Trigonal Sc4In3N7 from first principles

The starting structure is that of ScN (Fm-3m), with 3/7 of the Sc replaced by In in one ordered arrangement.

How was it computed?
We optimised the atoms and lattice with plane-wave HSE06 in our DFT code, keeping the symmetry. For comparison we relaxed it with r2SCAN (our DFT code), the machine-learned potential MACE-MPA-0+D3(BJ) and rSCAN (VASP).

Computing times, on virtual CPUs of a shared AMD EPYC server
Method | k-points | One run
HSE06 (our DFT code) | 5×5×5 | 71 s on 4 CPUs
HSE06 (VASP) | 2×2×2 | not given
r2SCAN (our DFT code) | 5×5×5 | 54 s on 1 CPU
rSCAN (VASP) | 5×5×5 | not given
TASK (GPAW) | 5×5×5 | not given
DD-RSH-CAM+SOC (our DFT code) | 3×3×3 | 5.1 min on 2 CPUs
MACE-MPA-0+D3(BJ) | n/a | under 1 s on 1 CPU
One run is the wall time to compute the 14-atom cell from scratch, at fixed geometry with those k-points, plus any analysis of its bands, orbitals and charges, which differs between methods. One run of DD-RSH-CAM+SOC (our DFT code) leaves out the run for its permittivity. Semilocal runs correct the energies, forces and stresses of HSE06 (VASP) for a coarse k-mesh, and a single run's time leaves them out.

Where are the atoms?
data_Sc4In3N7
_symmetry_space_group_name_H-M 'R3'
_symmetry_Int_Tables_number 146
_cell_length_a 8.523
_cell_length_b 8.523
_cell_length_c 7.895
_cell_angle_alpha 90
_cell_angle_beta 90
_cell_angle_gamma 120
loop_
_atom_site_label
_atom_site_fract_x
_atom_site_fract_y
_atom_site_fract_z
N1 0.6228 0.0951 0.1698
N2 0.0529 0.2332 0.1663
N3 0 0 0.4906
Sc1 0 0 0.0005
Sc2 0.2383 0.191 0.3331
In1 0.4286 0.1401 0.0003

Sc has 6 N at 2.22 to 2.30 Å; In has 6 N at 2.29 to 2.33 Å.

What does the calculation predict?
Property | Method and value
Formation energy (eV/atom) | HSE06 gives −1.046, r2SCAN gives −1.186, MACE-MPA-0+D3(BJ) gives −1.142, rSCAN gives −1.210
Bulk modulus (GPa) | MACE-MPA-0+D3(BJ) gives 191
Shear modulus (GPa) | MACE-MPA-0+D3(BJ) gives 120

What is known of its stability?
At 0 K, PBEsol in our DFT code finds no imaginary vibration at the zone centre.